Relaxed structures: La3CdAlS7

One point defect at a time was put into La3CdAlS7: S vacancy (site 2 of 3); La vacancy; Li interstitial. The perfect cell has 24 atoms. Its lattice was held, and the atoms relaxed.

La3CdAlS7 (P63), relaxed in r2SCAN:
{"group": "P6_3", "cell": {"a": 10.282, "c": 6.165}, "sites": [["Al", "2b", "1/3", "2/3", 0.9094], ["Cd", "2a", 0, 0, 0.2696], ["La", "6c", 0.1392, 0.3772, 0.4893], ["S", "2b", "1/3", "2/3", 0.2712], ["S", "6c", 0.0939, 0.2481, 0.0332], ["S", "6c", 0.1041, 0.5835, 0.7617]]}

A neutral S vacancy (site 2 of 3) in La3CdAlS7 (P63), 24-atom cell, relaxed in r2SCAN:
23
Lattice="0 0 -6.1653 5.1408 -8.9041 0 -5.1408 -8.9041 0" pbc="T T T"
S 3.084 -8.043 -5.885
S -3.384 -7.518 -5.919
S 0.31 -2.325 -5.886
Cd 0.017 -0.073 -4.701
S 0.301 -9.871 -4.554
S 1.553 -13.253 -4.46
S -1.933 -12.667 -4.479
S 0.037 -5.949 -4.477
Al -0.013 -11.883 -3.592
La 1.916 -7.785 -3.16
La -2.377 -6.855 -3.17
La 0.506 -3.327 -3.077
S 3.388 -10.29 -2.803
S -3.097 -9.73 -2.838
Cd -0.107 -17.077 -1.957
S 1.988 -5.28 -1.494
S 0.003 -11.885 -1.363
S -0.318 -8.026 -1.424
S -1.583 -4.693 -1.44
Al 0.049 -5.973 -0.543
La -2.058 -10.167 -0.055
La -0.513 -14.414 -0.017
La 2.547 -11.05 -0.029

A neutral S vacancy (site 2 of 3) in La3CdAlS7 (P63), 24-atom cell, relaxed in PBEsol:
23
Lattice="0 0 -6.0524 5.0687 -8.7793 0 -5.0687 -8.7793 0" pbc="T T T"
La 2.509 -10.882 -6.048
S -3.312 -7.385 -5.875
S 3.001 -7.924 -5.838
S 0.308 -2.296 -5.816
Cd 0.012 -0.037 -4.644
S 0.293 -9.689 -4.465
S 1.551 -13.087 -4.368
S -1.935 -12.511 -4.394
S 0.041 -5.858 -4.344
Al -0.018 -11.707 -3.513
La 1.913 -7.668 -3.078
La -2.35 -6.775 -3.091
La 0.484 -3.267 -3.009
S 3.304 -10.185 -2.796
S -3.009 -9.617 -2.826
Cd -0.098 -16.894 -1.92
S 1.993 -5.178 -1.466
S -0.308 -7.946 -1.391
S -1.591 -4.611 -1.405
S 0.006 -11.707 -1.286
Al 0.053 -5.885 -0.52
La -0.494 -14.218 -0.015
La -2.04 -10.03 -0.035

A neutral Li interstitial in La3CdAlS7 (P63), 24-atom cell, relaxed in r2SCAN:
25
Lattice="0 0 -6.1653 5.1408 -8.9041 0 -5.1408 -8.9041 0" pbc="T T T"
La 2.593 -10.841 -6.035
S 3.098 -7.968 -5.981
S -3.305 -7.418 -5.998
S 0.366 -2.111 -6
S 1.533 -13.092 -4.571
S -1.971 -12.555 -4.634
Cd -5.055 -8.795 -4.552
S 0.309 -9.722 -4.546
S 0.05 -5.845 -4.477
Al -0.138 -11.755 -3.701
La 2.041 -7.586 -3.155
La -2.415 -6.77 -3.149
La 0.615 -3.256 -3.136
S -0.257 -15.553 -2.911
S 3.411 -10.241 -2.9
S -2.99 -9.666 -2.929
Li 2.241 -12.236 -2.624
S 0.133 -11.796 -1.47
S -0.257 -7.907 -1.468
S 1.997 -5.129 -1.474
Cd -5.069 -8.832 -1.446
S -1.52 -4.586 -1.4
Al 0.104 -5.899 -0.532
La -0.493 -14.413 -0.12
La -1.947 -10.03 -0.126

A neutral Li interstitial in La3CdAlS7 (P63), 24-atom cell, relaxed in PBEsol:
25
Lattice="0 0 -6.0524 5.0687 -8.7793 0 -5.0687 -8.7793 0" pbc="T T T"
La 2.554 -10.682 -5.922
S 3.013 -7.842 -5.911
S -3.225 -7.288 -5.931
S 0.365 -2.117 -5.923
S -1.986 -12.409 -4.552
S 1.524 -12.929 -4.494
S 0.306 -9.55 -4.456
Cd -4.981 -8.667 -4.513
S 0.05 -5.755 -4.335
Al -0.159 -11.586 -3.623
La 2.033 -7.473 -3.082
La -2.387 -6.68 -3.065
La 0.586 -3.191 -3.049
S -0.253 -15.294 -2.902
S 3.342 -10.101 -2.872
S -2.903 -9.546 -2.919
Li 2.184 -12.079 -2.558
Cd -4.989 -8.702 -1.461
S 0.126 -11.628 -1.392
S -0.245 -7.838 -1.436
S 2.006 -5.033 -1.444
S -1.508 -4.515 -1.337
Al 0.128 -5.832 -0.497
La -0.473 -14.226 -0.103
La -1.936 -9.896 -0.104
